Relaxed structures: TiTaAl6

In TiTaAl6, one Al atom in 24 (next to 8 Al, 2 Ta and 2 Ti) was replaced by Si or Sn. All runs used one cell of 32 atoms, in which the atoms and the lattice relaxed.

TiTaAl6 (P4/mmm), relaxed in r2SCAN (VASP):
{"group": "P4/mmm", "cell": {"a": 3.823, "c": 8.554}, "sites": [["Al", "1b", 0, 0, 0.5], ["Al", "1c", 0.5, 0.5, 0], ["Al", "4i", 0, 0.5, 0.2511], ["Ta", "1a", 0, 0, 0], ["Ti", "1d", 0.5, 0.5, 0.5]]}

Si substituting for Al (next to 8 Al, 2 Ta and 2 Ti) in TiTaAl6 (P4/mmm), 1 in 24, relaxed in r2SCAN (VASP):
32
Lattice="0 7.6331 0 -7.6392 0 0 3.8196 3.8166 8.5094" pbc="T T T"
Ta 0 0.029 0.028
Ta -3.82 3.819 0.006
Ta 0 3.787 0.028
Al -5.742 5.725 0.01
Al -1.898 5.725 0.01
Ta -3.82 7.63 0.006
Al -3.82 1.908 2.138
Si 0 1.908 2.137
Al -5.738 3.805 2.142
Al -1.902 3.805 2.142
Al -3.82 5.725 2.14
Al 0 5.725 2.143
Al -5.738 7.645 2.142
Al -1.902 7.645 2.142
Ti -1.878 1.908 4.229
Ti 1.878 1.908 4.229
Al -3.82 3.802 4.248
Al -3.82 7.648 4.248
Al 0 3.833 4.28
Ti -5.724 5.725 4.254
Ti -1.915 5.725 4.254
Al 0 7.616 4.28
Al -1.915 3.809 6.371
Al 1.915 3.809 6.371
Al -3.82 5.725 6.364
Al 0 5.725 6.369
Al -1.915 7.641 6.371
Al 1.915 7.641 6.371
Al -3.82 9.541 6.368
Al 0 9.541 6.374
Al -1.893 5.725 8.467
Al 1.893 5.725 8.467

Si substituting for Al (next to 8 Al, 2 Ta and 2 Ti) in TiTaAl6 (P4/mmm), 1 in 24, relaxed in PBEsol (VASP):
32
Lattice="0 7.6254 0 -7.6309 0 0 3.8154 3.8127 8.5043" pbc="T T T"
Ta 0 0.03 0.029
Ta -3.815 3.816 0.006
Ta 0 3.783 0.029
Al -5.736 5.719 0.008
Al -1.895 5.719 0.008
Ta -3.815 7.622 0.006
Al -3.815 1.906 2.139
Si 0 1.906 2.137
Al -5.731 3.801 2.143
Al -1.9 3.801 2.143
Al -3.815 5.719 2.141
Al 0 5.719 2.143
Al -5.731 7.637 2.143
Al -1.9 7.637 2.143
Ti -1.875 1.906 4.225
Ti 1.875 1.906 4.225
Al -3.815 3.798 4.247
Al -3.815 7.64 4.247
Al 0 3.829 4.272
Ti -5.718 5.719 4.252
Ti -1.913 5.719 4.252
Al 0 7.609 4.272
Al -1.912 3.806 6.365
Al 1.912 3.806 6.365
Al -3.815 5.719 6.359
Al 0 5.719 6.363
Al -1.912 7.632 6.365
Al 1.912 7.632 6.365
Al -3.815 9.532 6.363
Al 0 9.532 6.367
Al -1.891 5.719 8.47
Al 1.891 5.719 8.47

Sn substituting for Al (next to 8 Al, 2 Ta and 2 Ti) in TiTaAl6 (P4/mmm), 1 in 24, relaxed in r2SCAN (VASP):
32
Lattice="0 7.6851 0 -7.6809 0 0 3.8404 3.8425 8.5798" pbc="T T T"
Ta -3.84 3.845 0.002
Ta -3.84 7.683 0.002
Al -3.84 1.921 2.149
Sn 0 1.921 2.179
Al -5.714 3.892 2.156
Al -1.967 3.892 2.156
Al -3.84 5.764 2.157
Al 0 5.764 2.161
Al -5.714 7.636 2.156
Al -1.967 7.636 2.156
Al -3.84 3.837 4.299
Ti -5.753 5.764 4.295
Ti -1.928 5.764 4.295
Al -3.84 7.69 4.299
Ti -5.754 9.606 4.303
Ti -1.927 9.606 4.303
Al 0 3.88 4.376
Al 0 7.647 4.376
Al -1.931 3.83 6.425
Al 1.931 3.83 6.425
Al -3.84 5.764 6.414
Al 0 5.764 6.427
Al -1.931 7.697 6.425
Al 1.931 7.697 6.425
Al -3.84 9.606 6.42
Al 0 9.606 6.431
Al -1.899 5.764 8.477
Al 1.899 5.764 8.477
Ta -3.84 7.697 8.571
Al -1.921 9.606 8.563
Al 1.921 9.606 8.563
Ta -3.84 11.516 8.571

Sn substituting for Al (next to 8 Al, 2 Ta and 2 Ti) in TiTaAl6 (P4/mmm), 1 in 24, relaxed in PBEsol (VASP):
32
Lattice="0 7.6756 0 -7.6709 0 0 3.8354 3.8378 8.5723" pbc="T T T"
Ta -3.835 3.84 0.003
Ta -3.835 7.673 0.003
Al -3.835 1.919 2.15
Sn 0 1.919 2.178
Al -5.708 3.886 2.156
Al -1.963 3.886 2.156
Al -3.835 5.757 2.158
Al 0 5.757 2.16
Al -5.708 7.627 2.156
Al -1.963 7.627 2.156
Al -3.835 3.832 4.296
Ti -5.745 5.757 4.29
Ti -1.926 5.757 4.29
Al -3.835 7.681 4.296
Ti -1.923 9.595 4.298
Ti 1.923 9.595 4.298
Al 0 3.876 4.363
Al 0 7.637 4.363
Al -1.928 3.827 6.417
Al 1.928 3.827 6.417
Al -3.835 5.757 6.408
Al 0 5.757 6.42
Al -1.928 7.687 6.417
Al 1.928 7.687 6.417
Al -3.835 9.595 6.411
Al 0 9.595 6.421
Al -1.897 5.757 8.483
Al 1.897 5.757 8.483
Ta -3.835 7.687 8.564
Al -1.919 9.595 8.555
Al 1.919 9.595 8.555
Ta -3.835 11.502 8.564
